Relaxed structures: RhPtGe2

Films of RhPtGe2 with (010) faces were cut to different thicknesses. Each has the bulk's composition, and bare surfaces. Indices refer to the conventional cell of the ordered crystal (Pmn21). The in-plane lattice was held at the bulk's, and all atoms relaxed.

RhPtGe2 (Pmn21), relaxed in PBEsol:
{"group": "Pmn2_1", "cell": {"a": 3.618, "b": 5.532, "c": 6.192}, "sites": [["Ge", "2a", 0, 0.0604, 0.3841], ["Ge", "2a", 0, 0.5656, 0.7181], ["Pt", "2a", 0, 0.7454, 0.1052], ["Rh", "2a", 0, 0.2479, 0.0002]]}

The (010) surface of RhPtGe2 (Pmn21), 5.5 Å film, relaxed in r2SCAN:
8
Lattice="6.2417 0 0 0 3.6273 0 0 0 17.8053" pbc="T T F"
Ge 1.736 0 6.542
Rh 3.027 1.814 7.441
Pt 5.7 0 7.513
Ge 0.725 1.814 8.595
Ge 3.846 0 9.211
Pt 2.579 1.814 10.292
Rh 6.148 0 10.364
Ge 4.857 1.814 11.263

The (010) surface of RhPtGe2 (Pmn21), 5.5 Å film, relaxed in PBEsol:
8
Lattice="6.1925 0 0 0 3.6182 0 0 0 17.8053" pbc="T T F"
Ge 1.735 0 6.588
Pt 5.61 0 7.5
Rh 3.069 1.809 7.468
Ge 0.686 1.809 8.592
Ge 3.782 0 9.213
Rh 6.165 0 10.337
Pt 2.514 1.809 10.306
Ge 4.832 1.809 11.217

The (010) surface of RhPtGe2 (Pmn21), 11.1 Å film, relaxed in r2SCAN:
16
Lattice="6.2417 0 0 0 3.6273 0 0 0 23.3369" pbc="T T F"
Ge 1.75 0 6.596
Pt 5.66 0 7.499
Rh 3.091 1.814 7.503
Ge 0.718 1.814 8.508
Ge 3.843 0 9.174
Rh 6.218 0 10.316
Pt 2.471 1.814 10.268
Ge 4.866 1.814 11.299
Ge 1.745 0 12.038
Rh 3.097 1.814 13.021
Pt 5.591 0 13.069
Ge 0.722 1.814 14.163
Ge 3.839 0 14.829
Rh 6.212 0 15.834
Pt 2.54 1.814 15.838
Ge 4.871 1.814 16.741

The (010) surface of RhPtGe2 (Pmn21), 11.1 Å film, relaxed in PBEsol:
16
Lattice="6.1925 0 0 0 3.6182 0 0 0 23.3369" pbc="T T F"
Ge 1.776 0 6.649
Pt 5.587 0 7.49
Rh 3.129 1.809 7.554
Ge 0.687 1.809 8.514
Ge 3.805 0 9.209
Rh 6.175 0 10.3
Pt 2.411 1.809 10.292
Ge 4.822 1.809 11.293
Ge 1.726 0 12.044
Pt 5.507 0 13.045
Rh 3.079 1.809 13.037
Ge 0.709 1.809 14.128
Ge 3.784 0 14.823
Rh 0.032 0 15.783
Pt 2.49 1.809 15.847
Ge 4.872 1.809 16.688

The (010) surface of RhPtGe2 (Pmn21), 16.6 Å film, relaxed in r2SCAN:
24
Lattice="6.2417 0 0 0 3.6273 0 0 0 28.8685" pbc="T T F"
Ge 1.76 0 6.588
Pt 5.668 0 7.479
Rh 3.095 1.814 7.494
Ge 0.724 1.814 8.5
Ge 3.856 0 9.163
Rh 6.227 0 10.298
Pt 2.481 1.814 10.264
Ge 4.865 1.814 11.28
Ge 1.746 0 12.009
Pt 5.58 0 13.048
Rh 3.087 1.814 13.03
Ge 0.715 1.814 14.095
Ge 3.836 0 14.774
Rh 6.208 0 15.838
Pt 2.459 1.814 15.82
Ge 4.867 1.814 16.86
Ge 1.744 0 17.589
Pt 5.601 0 18.604
Rh 3.106 1.814 18.571
Ge 0.735 1.814 19.706
Ge 3.845 0 20.368
Rh 6.216 0 21.375
Pt 2.548 1.814 21.389
Ge 4.881 1.814 22.28

The (010) surface of RhPtGe2 (Pmn21), 16.6 Å film, relaxed in PBEsol:
24
Lattice="6.1925 0 0 0 3.6182 0 0 0 28.8685" pbc="T T F"
Ge 1.785 0 6.653
Pt 5.598 0 7.487
Rh 3.133 1.809 7.554
Ge 0.698 1.809 8.519
Ge 3.82 0 9.209
Rh 6.187 0 10.297
Pt 2.428 1.809 10.298
Ge 4.826 1.809 11.288
Ge 1.733 0 12.03
Pt 5.514 0 13.037
Rh 3.074 1.809 13.054
Ge 0.693 1.809 14.092
Ge 3.79 0 14.776
Rh 6.17 0 15.814
Pt 2.418 1.809 15.832
Ge 4.83 1.809 16.838
Ge 1.729 0 17.581
Pt 5.524 0 18.571
Rh 3.091 1.809 18.571
Ge 0.724 1.809 19.659
Ge 3.795 0 20.349
Rh 0.037 0 21.314
Pt 2.502 1.809 21.381
Ge 4.881 1.809 22.215
